Relaxed structures: Al3SbAs2

Biaxial strain was applied to Al3SbAs2 in the (0001) plane. Positive strain is tensile. Indices refer to the conventional cell of the ordered crystal (P3m1). On the cubic axes of the simpler crystal in which Sb and As aren't told apart, (0001) is of the type {111}. The atoms and the rest of the lattice relaxed, so that the only stress is the imposed one.

Al3SbAs2 (P3m1), -1.5% biaxial strain in the (0001) plane, relaxed in PBE (VASP):
{"group": "P3m1", "cell": {"a": 4.109, "c": 10.309}, "sites": [["Al", "1a", 0, 0, 0.68], ["Al", "1b", "1/3", "2/3", 0.9989], ["Al", "1c", "2/3", "1/3", 0.3169], ["As", "1b", "1/3", "2/3", 0.7578], ["As", "1c", "2/3", "1/3", 0.0764], ["Sb", "1a", 0, 0, 0.4201]]}

Al3SbAs2 (P3m1), -3% biaxial strain in the (0001) plane, relaxed in PBE (VASP):
{"group": "P3m1", "cell": {"a": 4.046, "c": 10.39}, "sites": [["Al", "1a", 0, 0, 0.679], ["Al", "1b", "1/3", "2/3", 0.9978], ["Al", "1c", "2/3", "1/3", 0.3155], ["As", "1b", "1/3", "2/3", 0.7588], ["As", "1c", "2/3", "1/3", 0.0773], ["Sb", "1a", 0, 0, 0.4216]]}

Al3SbAs2 (P3m1), -4.5% biaxial strain in the (0001) plane, relaxed in PBE (VASP):
{"group": "P3m1", "cell": {"a": 3.983, "c": 10.473}, "sites": [["Al", "1a", 0, 0, 0.6779], ["Al", "1b", "1/3", "2/3", 0.9966], ["Al", "1c", "2/3", "1/3", 0.3142], ["As", "1b", "1/3", "2/3", 0.7599], ["As", "1c", "2/3", "1/3", 0.0784], ["Sb", "1a", 0, 0, 0.423]]}

Al3SbAs2 (P3m1), -4.5% biaxial strain in the (0001) plane, other dimensions held, relaxed in PBE (VASP):
{"group": "P3m1", "cell": {"a": 3.983, "c": 10.232}, "sites": [["Al", "1a", 0, 0, 0.6791], ["Al", "1b", "1/3", "2/3", 0.9976], ["Al", "1c", "2/3", "1/3", 0.3148], ["As", "1b", "1/3", "2/3", 0.7589], ["As", "1c", "2/3", "1/3", 0.077], ["Sb", "1a", 0, 0, 0.4226]]}
